Relaxed structures: PtNi3Si4

In PtNi3Si4, every Pt atom was replaced by Ru, Pd or Ir. Each began in the structure of PtNi3Si4, and the atoms and the lattice relaxed within its symmetry.

RuNi3Si4 (Pm), relaxed in r2SCAN (VASP):
{"group": "Pm", "cell": {"a": 5.39, "b": 3.055, "c": 5.985, "beta": 90.13}, "sites": [["Ni", "1a", 0.0043, 0, 0.8111], ["Ni", "1b", 0.4987, 0.5, 0.3006], ["Ni", "1b", 0.9933, 0.5, 0.1948], ["Ru", "1a", 0.5039, 0, 0.6898], ["Si", "1a", 0.183, 0, 0.4267], ["Si", "1a", 0.6825, 0, 0.0681], ["Si", "1b", 0.3128, 0.5, 0.9465], ["Si", "1b", 0.8217, 0.5, 0.5623]]}

PdNi3Si4 (Pm), relaxed in r2SCAN (VASP):
{"group": "Pm", "cell": {"a": 5.259, "b": 3.351, "c": 5.743, "beta": 90.26}, "sites": [["Ni", "1a", 0.0048, 0, 0.8136], ["Ni", "1b", 0.4962, 0.5, 0.3039], ["Ni", "1b", 0.9891, 0.5, 0.1902], ["Pd", "1a", 0.5049, 0, 0.687], ["Si", "1a", 0.173, 0, 0.4083], ["Si", "1a", 0.6863, 0, 0.0904], ["Si", "1b", 0.3089, 0.5, 0.9352], ["Si", "1b", 0.8367, 0.5, 0.5714]]}

IrNi3Si4 (Pm), relaxed in r2SCAN (VASP):
{"group": "Pm", "cell": {"a": 5.193, "b": 3.357, "c": 5.785, "beta": 90.03}, "sites": [["Ir", "1a", 0.5048, 0, 0.3096], ["Ni", "1a", 0.0058, 0, 0.1906], ["Ni", "1b", 0.4961, 0.5, 0.6977], ["Ni", "1b", 0.9919, 0.5, 0.8051], ["Si", "1a", 0.1771, 0, 0.5888], ["Si", "1a", 0.6831, 0, 0.9158], ["Si", "1b", 0.3162, 0.5, 0.067], ["Si", "1b", 0.825, 0.5, 0.4254]]}
